Ag3GaP2O8 (C2/m)

Ag3GaP2O8 was derived from Na3InP2O8 (C2/m) by replacing In by Ga, then replacing Na by Ag.

Method
Our DFT code relaxed the cell in r2SCAN, with our DFT code's soft PAW datasets, plane waves to 500 eV, Gaussian smearing of 0.02 eV. That geometry also served for the hybrid HSE06 (VASP). A copy was also relaxed with PBEsol (our DFT code).

Computing times, on virtual CPUs of a shared AMD EPYC server
Method | k-points | One run
r2SCAN (our DFT code) | 6×6×4 | 73 s on 1 CPU
PBEsol (our DFT code) | 6×6×4 | 56 s on 1 CPU
r2SCAN+D4 (VASP) | 6×6×4 | not given
MGGAC (VASP) | 6×6×4 | not given
r2SCANh (our DFT code) | 4×4×2 | 51 s on 2 CPUs
HSE06 (VASP) | 4×4×2 | not given
HSE06+BSE (VASP) | 5×5×3 | not given
One run is the wall time to compute the 14-atom cell from scratch, at fixed geometry with those k-points, plus any analysis of its bands, orbitals and charges, which differs between methods. The time of a method with +BSE in its name includes its semilocal bands and screening, but not the run whose gap it borrows.

A machine-learned potential finds that this structure, once disturbed, distorts and gains at least 12 meV per atom. The formation energy's elemental references include orthorhombic P.

Structure
The crystal is monoclinic, C2/m (No. 12), with a = 8.454 Å, b = 5.277 Å, c = 7.444 Å, β = 95.5°. Its sites are O 4i (0.221, 0, 0.449), 4i (0.245, 0, 0.113), 8j (0.445, 0.237, 0.315); Ag 2a (0, 0, 0), 4i (0.650, 0, 0.159); P 4i (0.335, 0, 0.304); Ga 2c (0, 0, 1/2). Ga has 6 O at 1.94 to 1.98 Å; P has 4 O at 1.51 to 1.55 Å.

Properties
Property | r2SCAN | HSE06 | PBEsol
Band gap (eV) | 2.00 | 3.19 | 1.46
Formation energy (eV/atom) | −1.683 | n/a | −1.522
Volume per atom (Å³) | 11.81 | n/a | 11.77
Mean static permittivity | 14.8 | n/a | n/a
Harmonic-mean electron mass (m_e) | 0.494 | n/a | 0.478
Mean electronic permittivity | 3.72 | n/a | 4.21

In r2SCAN the gap is indirect; the valence edge is mainly Ag d and O p. Excitons were added by the Bethe-Salpeter equation (HSE06+BSE, in VASP), on r2SCAN bands moved rigidly to the gap of HSE06. The equation's k-mesh and limited bands can put its refractive index 5% off, or 10% near the absorption edge. HSE06's gap is often 1 to 3 eV too narrow in a wide-gap crystal, and about 1 eV in a thin film, which puts the excitons too low by as much, and an index up to 15% too high. In HSE06+BSE, the mean refractive index at 589 nm is 1.98.

Stability
At 0 K, r2SCAN finds it unstable, with imaginary vibration at the zone centre (down to 74i cm⁻¹).